Computed properties of Ga5Al3N6As2 (Cm)

Ga5Al3N6As2 was built from Ga5Al3P6As2 (Cm; itself made from GaP by substitution) by replacing P by N.

Structure relaxed by r2SCAN in the program VASP. Relaxed separately: PBEsol (Quantum ESPRESSO) and the machine-learned potential PET-OMat-S.

Computing times, on virtual CPUs of a shared AMD EPYC server
Method | k-points | One run
r2SCAN (VASP) | 10×10×3 | not given
PBEsol (Quantum ESPRESSO) | 10×10×3 | 7.6 min on 16 CPUs
HSE06 (VASP) | 6×6×2 | not given
PET-OMat-S | n/a | under 1 s on 1 CPU
One run is the wall time to compute the 16-atom cell from scratch, at fixed geometry with those k-points, plus any analysis of its bands, orbitals and charges, which differs between methods.

The density of states is a broadened average over interpolated bands, and can be 20% or more from the value at the Fermi level itself.

The crystal is monoclinic (Cm). Its primitive cell in extended XYZ format, in Å:
16
Lattice="5.5377 -1.6763 -0.0436 5.5377 1.6763 -0.0436 -2.1063 0 11.5818" pbc="T T T"
Al 5.004 0 2.671
Al 9.711 0 5.153
Al 6.711 0 7.596
N 6.928 0 2.916
N 3.897 0 4.249
N 6.084 0 9.359
N 3.044 0 10.741
N 2.105 0 0.413
N 10.099 0 1.744
Ga 0.109 0 0.164
Ga 8.115 0 1.328
Ga 1.953 0 3.895
Ga 4.126 0 9.103
Ga 1.084 0 10.347
As 0.852 0 6.006
As 9.044 0 7.541

At 0 K, PET-OMat-S finds no imaginary vibration in a supercell of 64 atoms.

Property | r2SCAN | PBEsol | PET-OMat-S
Formation energy (eV/atom) | −0.650 | −0.554 | −0.514
Volume per atom (Å³) | 13.42 | 13.39 | 13.76
Bulk modulus (GPa) | n/a | n/a | 128
Density of states within 0.4 eV of E_F (states/eV per atom) | 0.05 | 0.08 | n/a

It has no band gap in r2SCAN.